Crystal record: CdSn2S3 (Cmcm)

This crystal was modelled from CdSn2S3 (Imm2) by rearranging the Cd and Sn atoms into a pattern of space group Amm2.

We optimised the atoms and lattice with plane-wave r2SCAN+rVV10 in VASP, keeping the symmetry.

Computing times, on virtual CPUs of a shared Intel Xeon server
Method | k-points | One run
r2SCAN+rVV10 (VASP) | 6×6×6 | 2.1 min on 16 CPUs
r2SCAN (VASP) | 6×6×6 | 3.4 min on 4 CPUs
TASK (VASP) | 6×6×6 | 6.1 min on 8 CPUs
HSE06 (VASP) | 6×6×6 | 75 min on 16 CPUs
One run is the wall time to compute the 12-atom cell from scratch, at fixed geometry with those k-points, plus any analysis of its bands, orbitals and charges, which differs between methods. HSE06 (VASP) takes its exact exchange from every second k-point along each axis.

The formation energy's elemental references include the S8 molecule. The density of states is a broadened average over interpolated bands, and can be 20% or more from the value at the Fermi level itself. In r2SCAN+rVV10 another ordering, of space group I4/mmm, lies 4 meV/atom lower.

data_CdSn2S3
_symmetry_space_group_name_H-M 'Cmcm'
_symmetry_Int_Tables_number 63
_cell_length_a 5.725
_cell_length_b 16.847
_cell_length_c 5.712
_cell_angle_alpha 90
_cell_angle_beta 90
_cell_angle_gamma 90
loop_
_atom_site_label
_atom_site_fract_x
_atom_site_fract_y
_atom_site_fract_z
S1 0 0.0819 0.25
S2 0 0.4243 0.25
S3 0 0.7379 0.25
Cd1 0 0.5813 0.25
Sn1 0 0.0796 0.75
Sn2 0 0.2505 0.25

Formation energy (eV/atom): r2SCAN+rVV10 gives −0.556
Volume per atom (Å³): r2SCAN+rVV10 gives 22.95
Density of states within 0.4 eV of E_F (states/eV per atom): r2SCAN+rVV10 gives 0.07

It has no band gap in r2SCAN+rVV10, and the states at the Fermi level are mainly S p, Cd s and Sn p. It has none in HSE06 either.